Relaxed structures: WCr4Ga

In WCr4Ga, one Ga atom in 4 was replaced by Cd or Pb. All runs used one cell of 24 atoms, in which the atoms and the lattice relaxed.

WCr4Ga (F-43m), relaxed in r2SCAN-L (VASP):
{"group": "F-43m", "cell": {"a": 6.714}, "sites": [["Cr", "16e", 0.1248, 0.1248, 0.3752], ["Ga", "4d", 0.25, 0.25, 0.75], ["W", "4a", 0, 0, 0]]}

WCr4Ga (F-43m), relaxed in HSEsol (our DFT code):
{"group": "F-43m", "cell": {"a": 6.634}, "sites": [["Cr", "16e", 0.125, 0.125, 0.375], ["Ga", "4d", 0.25, 0.25, 0.75], ["W", "4a", 0, 0, 0]]}

Cd substituting for Ga in WCr4Ga (F-43m), 1 in 4, relaxed in r2SCAN (our DFT code):
{"group": "P-43m", "cell": {"a": 6.744}, "sites": [["Cd", "1b", 0.5, 0.5, 0.5], ["Cr", "4e", 0.1254, 0.1254, 0.1254], ["Cr", "12i", 0.1231, 0.3735, 0.3735], ["Ga", "3d", 0, 0, 0.5], ["W", "4e", 0.2482, 0.2482, 0.7518]]}

Cd substituting for Ga in WCr4Ga (F-43m), 1 in 4, relaxed in PBEsol (our DFT code):
{"group": "P-43m", "cell": {"a": 6.712}, "sites": [["Cd", "1b", 0.5, 0.5, 0.5], ["Cr", "4e", 0.1255, 0.1255, 0.1255], ["Cr", "12i", 0.1233, 0.3734, 0.3734], ["Ga", "3d", 0, 0, 0.5], ["W", "4e", 0.2482, 0.2482, 0.7518]]}

Cd substituting for Ga in WCr4Ga (F-43m), 1 in 4, relaxed in r2SCAN-L (VASP):
{"group": "P-43m", "cell": {"a": 6.745}, "sites": [["Cd", "1b", 0.5, 0.5, 0.5], ["Cr", "4e", 0.1253, 0.1253, 0.1253], ["Cr", "12i", 0.1228, 0.3734, 0.3734], ["Ga", "3d", 0, 0, 0.5], ["W", "4e", 0.248, 0.248, 0.752]]}

Cd substituting for Ga in WCr4Ga (F-43m), 1 in 4, relaxed in HSE06 (our DFT code):
{"group": "P-43m", "cell": {"a": 6.712}, "sites": [["Cd", "1b", 0.5, 0.5, 0.5], ["Cr", "4e", 0.1252, 0.1252, 0.1252], ["Cr", "12i", 0.123, 0.3738, 0.3738], ["Ga", "3d", 0, 0, 0.5], ["W", "4e", 0.2483, 0.2483, 0.7517]]}

Pb substituting for Ga in WCr4Ga (F-43m), 1 in 4, relaxed in r2SCAN (our DFT code):
{"group": "P-43m", "cell": {"a": 6.766}, "sites": [["Cr", "4e", 0.1244, 0.1244, 0.1244], ["Cr", "12i", 0.1209, 0.3728, 0.3728], ["Ga", "3d", 0, 0, 0.5], ["Pb", "1b", 0.5, 0.5, 0.5], ["W", "4e", 0.2459, 0.2459, 0.7541]]}

Pb substituting for Ga in WCr4Ga (F-43m), 1 in 4, relaxed in PBEsol (our DFT code):
{"group": "P-43m", "cell": {"a": 6.735}, "sites": [["Cr", "4e", 0.1247, 0.1247, 0.1247], ["Cr", "12i", 0.1211, 0.3724, 0.3724], ["Ga", "3d", 0, 0, 0.5], ["Pb", "1b", 0.5, 0.5, 0.5], ["W", "4e", 0.2458, 0.2458, 0.7542]]}

Pb substituting for Ga in WCr4Ga (F-43m), 1 in 4, relaxed in r2SCAN-L (VASP):
{"group": "P-43m", "cell": {"a": 6.767}, "sites": [["Cr", "4e", 0.1244, 0.1244, 0.1244], ["Cr", "12i", 0.1206, 0.3726, 0.3726], ["Ga", "3d", 0, 0, 0.5], ["Pb", "1b", 0.5, 0.5, 0.5], ["W", "4e", 0.2458, 0.2458, 0.7542]]}

Pb substituting for Ga in WCr4Ga (F-43m), 1 in 4, relaxed in HSE06 (our DFT code):
{"group": "P-43m", "cell": {"a": 6.734}, "sites": [["Cr", "4e", 0.1239, 0.1239, 0.1239], ["Cr", "12i", 0.1206, 0.3736, 0.3736], ["Ga", "3d", 0, 0, 0.5], ["Pb", "1b", 0.5, 0.5, 0.5], ["W", "4e", 0.2461, 0.2461, 0.7539]]}

Pb substituting for Ga in WCr4Ga (F-43m), 1 in 4, relaxed in HSEsol (our DFT code):
{"group": "P-43m", "cell": {"a": 6.683}, "sites": [["Cr", "4e", 0.124, 0.124, 0.124], ["Cr", "12i", 0.1207, 0.3734, 0.3734], ["Ga", "3d", 0, 0, 0.5], ["Pb", "1b", 0.5, 0.5, 0.5], ["W", "4e", 0.2462, 0.2462, 0.7538]]}
